Relaxed structures: Pb2SSe

The amount of As in Pb2SSe was varied, by putting it in place of one S atom (site 3 of 3) in cells of 36 and 24 atoms. In each cell the atoms and the lattice relaxed.

Pb2SSe (Cm), relaxed in r2SCAN+rVV10:
{"group": "Cm", "cell": {"a": 14.173, "b": 4.271, "c": 12.096, "beta": 115.27}, "sites": [["Pb", "2a", 0.0002, 0, 0.0003], ["Pb", "2a", 0.1707, 0.5, 0.3317], ["Pb", "2a", 0.1747, 0.5, 0.8413], ["Pb", "2a", 0.3274, 0, 0.1636], ["Pb", "2a", 0.3332, 0, 0.6676], ["Pb", "2a", 0.4935, 0.5, 0.4966], ["S", "2a", 0.1652, 0.5, 0.0825], ["S", "2a", 0.3312, 0, 0.4149], ["S", "2a", 0.337, 0, 0.9181], ["Se", "2a", 0.0039, 0, 0.752], ["Se", "2a", 0.1647, 0.5, 0.5822], ["Se", "2a", 0.4982, 0.5, 0.2491]]}

As substituting for S (site 3 of 3) in Pb2SSe (Cm), 11.1% As, relaxed in r2SCAN:
36
Lattice="-7.1231 -6.446 -0.0075 -7.1231 6.446 -0.0075 5.1688 0 -10.981" pbc="T T T"
Pb -1.967 -2.149 -10.983
Pb -1.936 2.173 -10.971
Pb -1.936 6.422 -10.971
S -0.02 -4.292 -10.091
S -0.02 -0.005 -10.091
As -0.031 4.297 -10.08
Pb 1.851 -2.149 -9.154
Pb -5.276 -0.007 -9.173
Pb 1.847 2.155 -9.165
Se -3.25 -2.149 -8.25
Se -3.217 2.186 -8.242
Se -3.217 6.409 -8.242
Pb -8.379 -2.149 -7.354
Pb -1.242 -0.001 -7.336
Pb -8.365 2.149 -7.344
S 0.648 -2.149 -6.478
S -6.481 0.007 -6.445
S 0.642 2.142 -6.437
Pb -4.617 -2.149 -5.532
Pb 2.494 0.019 -5.53
Pb -4.629 2.129 -5.538
Se -2.614 -4.299 -4.603
Se -2.614 0.002 -4.603
Se -2.62 4.297 -4.591
Pb -0.679 -2.149 -3.611
Pb -7.785 0.011 -3.628
Pb -0.662 2.137 -3.621
Se -12.922 0.015 -2.762
Se -5.799 2.134 -2.754
Se -5.779 -2.149 -2.728
Pb -10.906 -2.149 -1.729
Pb -3.826 0.002 -1.736
Pb -10.949 2.146 -1.743
S -9.063 -4.236 -0.956
S -9.063 -0.061 -0.956
S -9.013 4.297 -0.957

As substituting for S (site 3 of 3) in Pb2SSe (Cm), 11.1% As, relaxed in PBEsol:
36
Lattice="-7.0294 -6.3659 -0.0088 -7.0294 6.3659 -0.0088 5.0988 0 -10.8532" pbc="T T T"
Pb -1.922 2.132 -10.855
Pb -1.922 6.356 -10.855
S -0.03 -4.234 -9.968
S -0.03 -0.01 -9.968
As -0.039 4.244 -9.964
Pb 1.841 -2.122 -9.085
Pb -5.195 -0.004 -9.101
Pb 1.835 2.125 -9.092
Se -3.212 -2.122 -8.143
Se -3.188 2.15 -8.142
Se -3.188 6.338 -8.142
Pb -8.255 -2.122 -7.272
Pb -1.22 0 -7.265
Pb -8.249 2.122 -7.274
S 0.619 -2.122 -6.361
S -6.415 0.005 -6.334
S 0.615 2.117 -6.325
Pb -4.561 -2.122 -5.476
Pb 2.463 0.014 -5.473
Pb -4.567 2.108 -5.482
Se -2.588 -4.245 -4.544
Se -2.588 0.001 -4.544
Se -2.59 4.244 -4.534
Pb -0.651 -2.122 -3.614
Pb -7.668 0.009 -3.623
Pb -0.638 2.113 -3.614
Se -5.705 -2.122 -2.688
Se -12.749 0.009 -2.722
Se -5.719 2.113 -2.713
Pb -10.767 -2.122 -1.718
Pb -3.761 0.001 -1.728
Pb -10.79 2.121 -1.736
S -8.943 -4.202 -0.907
S -8.943 -0.042 -0.907
S -8.911 4.244 -0.91
Pb -7.04 -2.122 -0.008

As substituting for S (site 3 of 3) in Pb2SSe (Cm), 11.1% As, relaxed in r2SCAN+rVV10:
36
Lattice="-7.0782 -6.4089 -0.0105 -7.0782 6.4089 -0.0105 5.1316 0 -10.9183" pbc="T T T"
Pb -1.952 -2.136 -10.925
Pb -9.01 -0.017 -10.929
Pb -1.931 2.153 -10.919
S -0.032 -4.265 -10.029
S -0.032 -0.008 -10.029
As -0.037 4.273 -10.024
Pb -5.233 -0.009 -9.152
Pb 1.854 -2.136 -9.135
Pb 1.845 2.145 -9.142
Se -3.238 -2.136 -8.199
Se -3.208 2.171 -8.192
Se -3.208 6.374 -8.192
Pb -8.32 -2.136 -7.322
Pb -1.23 0 -7.307
Pb -8.308 2.136 -7.317
S 0.623 -2.136 -6.401
S -6.459 0.006 -6.382
S 0.619 2.131 -6.371
Pb -4.588 -2.136 -5.506
Pb 2.48 0.016 -5.505
Pb -4.598 2.12 -5.515
Se -2.606 -4.274 -4.572
Se -2.606 0.001 -4.572
Se -2.607 4.273 -4.564
Pb -0.656 -2.136 -3.633
Pb -7.724 0.009 -3.639
Pb -0.645 2.127 -3.628
Se -5.749 -2.136 -2.711
Se -12.843 0.01 -2.745
Se -5.765 2.126 -2.734
Pb -10.845 -2.136 -1.731
Pb -3.789 0.002 -1.739
Pb -10.868 2.135 -1.749
S -9.015 -4.221 -0.924
S -9.015 -0.052 -0.924
S -8.975 4.273 -0.92

As substituting for S (site 3 of 3) in Pb2SSe (Cm), 16.7% As, relaxed in r2SCAN (doubtful: the k-mesh, or the interpolation on it, may be too coarse):
24
Lattice="7.1241 2.1224 0.0297 -0.0201 8.5565 0.0349 1.9816 -2.0988 10.9928" pbc="T T T"
Pb 0.026 4.304 0.041
Pb 0.016 8.536 0.055
S 1.926 2.137 0.918
As 1.914 6.418 0.934
Pb 3.804 4.286 1.806
Pb 3.798 8.545 1.822
Se 5.862 2.14 2.791
Se 5.816 6.409 2.792
Pb 0.71 2.139 3.672
Pb 0.71 6.432 3.656
S 2.59 0.017 4.587
S 2.586 4.287 4.607
Pb 4.469 2.15 5.477
Pb 4.461 6.429 5.509
Se 6.473 4.291 6.405
Se 6.441 8.562 6.479
Pb 1.307 4.306 7.341
Pb 8.44 2.149 7.379
Se 3.28 2.159 8.282
Se 3.262 6.446 8.296
Pb 5.303 0.041 9.25
Pb 5.302 4.304 9.305
S 7.125 2.161 10.101
S 7.166 6.445 10.149

As substituting for S (site 3 of 3) in Pb2SSe (Cm), 16.7% As, relaxed in PBEsol (doubtful: the k-mesh, or the interpolation on it, may be too coarse):
24
Lattice="7.0404 2.1006 0.0316 -0.0135 8.4473 0.0277 1.9625 -2.0793 10.8726" pbc="T T T"
Pb 0.018 4.237 0.034
Pb 0.004 8.433 0.044
S 1.903 2.114 0.905
As 1.894 6.337 0.918
Pb 3.763 4.229 1.788
Pb 3.756 8.44 1.8
Se 5.789 2.118 2.762
Se 5.75 6.332 2.763
Pb 0.709 2.114 3.621
Pb 0.708 6.349 3.616
S 2.567 0.016 4.534
S 2.56 4.232 4.55
Pb 4.417 2.122 5.416
Pb 4.41 6.344 5.441
Se 6.404 4.237 6.337
Se 6.374 8.456 6.399
Pb 8.342 2.12 7.3
Pb 8.337 6.347 7.294
Se 3.255 2.13 8.193
Se 3.246 6.359 8.206
Pb 5.242 0.028 9.157
Pb 5.243 4.24 9.194
S 7.071 2.127 9.994
S 7.101 6.364 10.026

As substituting for S (site 3 of 3) in Pb2SSe (Cm), 16.7% As, relaxed in r2SCAN+rVV10 (doubtful: the k-mesh, or the interpolation on it, may be too coarse):
24
Lattice="7.0827 2.1055 0.0334 -0.0257 8.5074 0.0421 1.975 -2.0787 10.9334" pbc="T T T"
Pb 0.019 4.273 0.042
Pb 0.004 8.488 0.059
S 1.912 2.126 0.915
As 1.898 6.38 0.936
Pb 3.779 4.26 1.803
Pb 3.771 8.494 1.821
Se 5.826 2.127 2.781
Se 5.78 6.371 2.786
Pb 0.701 6.395 3.643
Pb 0.708 2.129 3.65
S 2.579 0.018 4.563
S 2.57 4.266 4.586
Pb 4.444 2.137 5.45
Pb 4.431 6.392 5.485
Se 6.438 4.268 6.378
Se 6.4 8.517 6.454
Pb 8.39 2.138 7.345
Pb 1.299 4.286 7.308
Se 3.266 2.154 8.242
Se 3.249 6.414 8.261
Pb 5.275 0.043 9.205
Pb 5.267 4.285 9.258
S 7.098 2.153 10.055
S 7.128 6.416 10.099
